Relaxed structures: CaSnPbTe3

In CaSnPbTe3, every Ca atom was replaced by Mg or Sr. Each began in the structure of CaSnPbTe3, and the atoms and the lattice relaxed within its symmetry.

CaSnPbTe3 (Imm2), relaxed in PBEsol (our DFT code):
{"group": "Imm2", "cell": {"a": 4.498, "b": 6.341, "c": 13.533}, "sites": [["Ca", "2a", 0, 0, 0.0011], ["Pb", "2a", 0, 0, 0.6661], ["Sn", "2a", 0, 0, 0.3337], ["Te", "2b", 0, 0.5, 0.3372], ["Te", "2b", 0, 0.5, 0.6665], ["Te", "2b", 0, 0.5, 0.9954]]}

CaSnPbTe3 (Imm2), relaxed in r2SCAN+SOC (our DFT code):
{"group": "Imm2", "cell": {"a": 4.557, "b": 6.422, "c": 13.719}, "sites": [["Ca", "2a", 0, 0, 0.001], ["Pb", "2a", 0, 0, 0.6667], ["Sn", "2a", 0, 0, 0.3345], ["Te", "2b", 0, 0.5, 0.3372], ["Te", "2b", 0, 0.5, 0.6657], ["Te", "2b", 0, 0.5, 0.9948]]}

CaSnPbTe3 (Imm2), relaxed in SCAN+rVV10 (VASP):
{"group": "Imm2", "cell": {"a": 4.537, "b": 6.373, "c": 13.63}, "sites": [["Ca", "2a", 0, 0, 0.0008], ["Pb", "2a", 0, 0, 0.6656], ["Sn", "2a", 0, 0, 0.3348], ["Te", "2b", 0, 0.5, 0.3365], ["Te", "2b", 0, 0.5, 0.6663], ["Te", "2b", 0, 0.5, 0.996]]}

MgSnPbTe3 (Imm2), relaxed in r2SCAN+SOC (our DFT code):
{"group": "Imm2", "cell": {"a": 4.433, "b": 6.353, "c": 13.372}, "sites": [["Mg", "2a", 0, 0, 0.002], ["Pb", "2a", 0, 0, 0.6693], ["Sn", "2a", 0, 0, 0.3347], ["Te", "2b", 0, 0.5, 0.3487], ["Te", "2b", 0, 0.5, 0.6511], ["Te", "2b", 0, 0.5, 0.9941]]}

MgSnPbTe3 (Imm2), relaxed in SCAN+rVV10 (VASP):
{"group": "Imm2", "cell": {"a": 4.407, "b": 6.301, "c": 13.265}, "sites": [["Mg", "2a", 0, 0, 0.0021], ["Pb", "2a", 0, 0, 0.6691], ["Sn", "2a", 0, 0, 0.3346], ["Te", "2b", 0, 0.5, 0.3482], ["Te", "2b", 0, 0.5, 0.6509], ["Te", "2b", 0, 0.5, 0.9949]]}

SrSnPbTe3 (Imm2), relaxed in PBEsol (our DFT code):
{"group": "Imm2", "cell": {"a": 4.568, "b": 6.443, "c": 13.763}, "sites": [["Pb", "2a", 0, 0, 0.6646], ["Sn", "2a", 0, 0, 0.3345], ["Sr", "2a", 0, 0, 0.0013], ["Te", "2b", 0, 0.5, 0.3298], ["Te", "2b", 0, 0.5, 0.6743], ["Te", "2b", 0, 0.5, 0.9955]]}

SrSnPbTe3 (Imm2), relaxed in r2SCAN+SOC (our DFT code):
{"group": "Imm2", "cell": {"a": 4.634, "b": 6.533, "c": 13.949}, "sites": [["Pb", "2a", 0, 0, 0.6656], ["Sn", "2a", 0, 0, 0.3346], ["Sr", "2a", 0, 0, 0.0013], ["Te", "2b", 0, 0.5, 0.3297], ["Te", "2b", 0, 0.5, 0.6738], ["Te", "2b", 0, 0.5, 0.995]]}

SrSnPbTe3 (Imm2), relaxed in SCAN+rVV10 (VASP):
{"group": "Imm2", "cell": {"a": 4.611, "b": 6.485, "c": 13.858}, "sites": [["Pb", "2a", 0, 0, 0.6647], ["Sn", "2a", 0, 0, 0.3351], ["Sr", "2a", 0, 0, 0.0009], ["Te", "2b", 0, 0.5, 0.329], ["Te", "2b", 0, 0.5, 0.6741], ["Te", "2b", 0, 0.5, 0.9962]]}

SrSnPbTe3 (Imm2), held on the lattice of CaSnPbTe3, relaxed in r2SCAN (our DFT code):
{"group": "Imm2", "cell": {"a": 4.558, "b": 6.427, "c": 13.717}, "sites": [["Pb", "2a", 0, 0, 0.6648], ["Sn", "2a", 0, 0, 0.3343], ["Sr", "2a", 0, 0, 0.0013], ["Te", "2b", 0, 0.5, 0.3302], ["Te", "2b", 0, 0.5, 0.6739], ["Te", "2b", 0, 0.5, 0.9955]]}

SrSnPbTe3 (Imm2), held on the lattice of CaSnPbTe3, relaxed in PBEsol (our DFT code):
{"group": "Imm2", "cell": {"a": 4.497, "b": 6.343, "c": 13.541}, "sites": [["Pb", "2a", 0, 0, 0.6642], ["Sn", "2a", 0, 0, 0.3346], ["Sr", "2a", 0, 0, 0.0015], ["Te", "2b", 0, 0.5, 0.3302], ["Te", "2b", 0, 0.5, 0.6742], ["Te", "2b", 0, 0.5, 0.9953]]}

SrSnPbTe3 (Imm2), held on the lattice of CaSnPbTe3, relaxed in r2SCAN+SOC (our DFT code):
{"group": "Imm2", "cell": {"a": 4.559, "b": 6.422, "c": 13.72}, "sites": [["Pb", "2a", 0, 0, 0.6648], ["Sn", "2a", 0, 0, 0.3346], ["Sr", "2a", 0, 0, 0.0015], ["Te", "2b", 0, 0.5, 0.3301], ["Te", "2b", 0, 0.5, 0.674], ["Te", "2b", 0, 0.5, 0.995]]}

SrSnPbTe3 (Imm2), held on the lattice of CaSnPbTe3, relaxed in SCAN+rVV10 (VASP):
{"group": "Imm2", "cell": {"a": 4.536, "b": 6.374, "c": 13.629}, "sites": [["Pb", "2a", 0, 0, 0.6638], ["Sn", "2a", 0, 0, 0.3351], ["Sr", "2a", 0, 0, 0.0011], ["Te", "2b", 0, 0.5, 0.3295], ["Te", "2b", 0, 0.5, 0.6743], ["Te", "2b", 0, 0.5, 0.9962]]}
